Magnetic moments of Tb2CrMnO6 (P21/c)

The starting structure is Materials Project mp-1217727.

VASP relaxed the atoms and the lattice in PBE+U, with PBE PAW potentials (O, Cr_pv, Mn_pv, Tb_3), a 520 eV cutoff, Gaussian smearing of 0.05 eV, U = 3.7 eV on Cr d, U = 3.9 eV on Mn d and 5×4×3 k-points along the computed cell's own vectors. r2SCAN was run once at that geometry, with no U, from the same starting spins. Its potential for Cr has the 3p shell in the core. The spins are collinear and spin–orbit coupling is left out, so no moment has an orbital part. An atom's moment is the part within a sphere round it, so the atoms' moments needn't add up to the cell's. In a test, such moments on V to Ni lay typically 0.2 to 0.4 μB from measured ordered moments. In a test, a search of spin orders like the one below ended with antiparallel spins for three in four known antiferromagnets, and with parallel ones for seven in eight ferromagnets.

Computing times, on virtual CPUs of a shared Intel Xeon server
Method | k-points | Work | Runs | Total CPU time
PBE+U (VASP) | 5×4×3 | 1 cell of 20 atoms, relaxed | 4 | 70 min
r2SCAN (VASP) | 5×4×3 | 1 cell of 20 atoms, fixed geometry | 1 | 38 min
A total includes any relaxation, mostly from another method's geometry, and further runs for band edges, spin states, other properties or references, whose cells and meshes can differ.

The 4f electrons of Tb are frozen in the core, as in Tb³⁺, so no computed moment includes theirs. By Hund's rules the free ion has 9 μB, from spin and orbit together, and a crystal's field can lower that. The PBE+U formation energy is against the pure elements, each relaxed by the same method but with no U on Cr or Mn. It includes the fitted corrections of Wang et al. (2021) that the Materials Project uses: −0.687 eV for each O, −1.999 eV for each Cr and −1.668 eV for each Mn. In a test on known compounds, such values lay typically 0.05 eV per atom from measured enthalpies, and over 0.18 in one case of ten. It doesn't show whether the crystal is stable against other compounds.

The crystal is monoclinic (P21/c). Its 20-atom cell in JSON:
{"lattice_angstrom": [[5.3701, 0.0, 0.0014], [0.0, 5.7503, 0.0], [-5.2931, 0.0, 7.4944]], "species": ["O", "O", "O", "O", "O", "O", "O", "O", "O", "O", "O", "O", "Cr", "Cr", "Mn", "Mn", "Tb", "Tb", "Tb", "Tb"], "fractional": [[0.2551, 0.8145, 0.0581], [0.7449, 0.3145, 0.4419], [0.3644, 0.195, 0.5533], [0.6356, 0.695, 0.9467], [0.7449, 0.1855, 0.9419], [0.2551, 0.6855, 0.5581], [0.6356, 0.805, 0.4467], [0.3644, 0.305, 0.0533], [0.8673, 0.9608, 0.2558], [0.1327, 0.4608, 0.2442], [0.1327, 0.0392, 0.7442], [0.8673, 0.5392, 0.7558], [0.5, 0.5, 0.5], [0.5, 0.0, 0.0], [0.0, 0.5, 0.0], [0.0, 0.0, 0.5], [0.7297, 0.5731, 0.2491], [0.2703, 0.0731, 0.2509], [0.2703, 0.4269, 0.7509], [0.7297, 0.9269, 0.7491]]}

Spin moments in μB, without the 4f electrons of Tb, in the same order of atoms:
PBE+U: 0.04 0.04 0.00 0.00 0.04 0.04 0.00 0.00 −0.03 −0.03 −0.03 −0.03 2.94 2.94 3.83 3.83 0.01 0.01 0.01 0.01
r2SCAN: 0.06 0.06 0.02 0.02 0.06 0.06 0.02 0.02 −0.01 −0.01 −0.01 −0.01 2.89 2.89 3.71 3.71 0.01 0.01 0.01 0.01

Property | Method and value
Net spin moment of the 20-atom cell, without the 4f electrons of Tb | PBE+U gives 14.00 μB, r2SCAN gives 14.03 μB
Formation energy | PBE+U gives −3.107 eV/atom
Volume | PBE+U gives 11.57 Å³ per atom

In PBE+U the state given has parallel spins, and a gap at the computed k-points. Its spins started with sizes of 4 μB on Cr and 5 μB on Mn. The crystal was first relaxed from a start with parallel spins, and two other patterns of signs were then tried at that geometry. The first state is the one given. The nearest other had antiparallel spins that cancel, and lay 3 meV per atom of Cr or Mn above it. So small a difference leaves the true order open. The relaxation kept the symmetry of the atoms and their starting spins. Any distortions of under 0.02 Å were then averaged out.